Relaxed structures: Ba4GeP

In Ba4GeP, every Ba atom was replaced by Ca or La. Each began in the structure of Ba4GeP, and the atoms and the lattice relaxed within its symmetry.

Ba4GeP (P4/mmm), relaxed in LDA (Quantum ESPRESSO):
{"group": "P4/mmm", "cell": {"a": 5.391, "c": 7.62}, "sites": [["Ba", "4i", 0, 0.5, 0.2578], ["Ge", "1a", 0, 0, 0], ["P", "1d", 0.5, 0.5, 0.5]]}

Ca4GeP (P4/mmm), relaxed in LDA (Quantum ESPRESSO):
{"group": "P4/mmm", "cell": {"a": 4.836, "c": 6.818}, "sites": [["Ca", "4i", 0, 0.5, 0.2527], ["Ge", "1a", 0, 0, 0], ["P", "1d", 0.5, 0.5, 0.5]]}

La4GeP (P4/mmm), relaxed in PBEsol (our DFT code):
{"group": "P4/mmm", "cell": {"a": 4.986, "c": 7.066}, "sites": [["Ge", "1a", 0, 0, 0], ["La", "4i", 0, 0.5, 0.2565], ["P", "1d", 0.5, 0.5, 0.5]]}

La4GeP (P4/mmm), relaxed in LDA (Quantum ESPRESSO):
{"group": "P4/mmm", "cell": {"a": 4.946, "c": 7.016}, "sites": [["Ge", "1a", 0, 0, 0], ["La", "4i", 0, 0.5, 0.2563], ["P", "1d", 0.5, 0.5, 0.5]]}
